Relaxed structures: MoRuAl

In MoRuAl, every Mo atom was replaced by Ta or W. Each began in the structure of MoRuAl, and the atoms and the lattice relaxed within its symmetry.

MoRuAl (I4mm), relaxed in LDA (GPAW):
{"group": "I4mm", "cell": {"a": 2.915, "c": 9.699}, "sites": [["Al", "2a", 0, 0, 0.3218], ["Mo", "2a", 0, 0, 0.0008], ["Ru", "2a", 0, 0, 0.6651]]}

MoRuAl (I4mm), relaxed in TM (VASP):
{"group": "I4mm", "cell": {"a": 2.945, "c": 9.775}, "sites": [["Al", "2a", 0, 0, 0.3214], ["Mo", "2a", 0, 0, 0], ["Ru", "2a", 0, 0, 0.6663]]}

MoRuAl (I4mm), relaxed in MS2 (GPAW):
{"group": "I4mm", "cell": {"a": 2.94, "c": 9.805}, "sites": [["Al", "2a", 0, 0, 0.3214], ["Mo", "2a", 0, 0, 0.0008], ["Ru", "2a", 0, 0, 0.6655]]}

TaRuAl (I4mm), relaxed in PBEsol (our DFT code):
{"group": "I4mm", "cell": {"a": 3.052, "c": 9.684}, "sites": [["Al", "2a", 0, 0, 0.318], ["Ru", "2a", 0, 0, 0.6635], ["Ta", "2a", 0, 0, 0.0062]]}

TaRuAl (I4mm), relaxed in LDA (GPAW):
{"group": "I4mm", "cell": {"a": 3.028, "c": 9.623}, "sites": [["Al", "2a", 0, 0, 0.318], ["Ru", "2a", 0, 0, 0.6637], ["Ta", "2a", 0, 0, 0.0061]]}

TaRuAl (I4mm), relaxed in MS2 (GPAW):
{"group": "I4mm", "cell": {"a": 3.05, "c": 9.72}, "sites": [["Al", "2a", 0, 0, 0.3181], ["Ru", "2a", 0, 0, 0.6638], ["Ta", "2a", 0, 0, 0.0058]]}

TaRuAl (I4mm), held on the lattice of MoRuAl, relaxed in r2SCAN (our DFT code):
{"group": "I4mm", "cell": {"a": 2.947, "c": 9.796}, "sites": [["Al", "2a", 0, 0, 0.3162], ["Ru", "2a", 0, 0, 0.6667], ["Ta", "2a", 0, 0, 0.0048]]}

TaRuAl (I4mm), held on the lattice of MoRuAl, relaxed in PBEsol (our DFT code):
{"group": "I4mm", "cell": {"a": 2.936, "c": 9.762}, "sites": [["Al", "2a", 0, 0, 0.3162], ["Ru", "2a", 0, 0, 0.6668], ["Ta", "2a", 0, 0, 0.0047]]}

TaRuAl (I4mm), held on the lattice of MoRuAl, relaxed in LDA (GPAW):
{"group": "I4mm", "cell": {"a": 2.915, "c": 9.7}, "sites": [["Al", "2a", 0, 0, 0.3164], ["Ru", "2a", 0, 0, 0.6667], ["Ta", "2a", 0, 0, 0.0046]]}

TaRuAl (I4mm), held on the lattice of MoRuAl, relaxed in MS2 (GPAW):
{"group": "I4mm", "cell": {"a": 2.94, "c": 9.805}, "sites": [["Al", "2a", 0, 0, 0.3166], ["Ru", "2a", 0, 0, 0.6666], ["Ta", "2a", 0, 0, 0.0045]]}
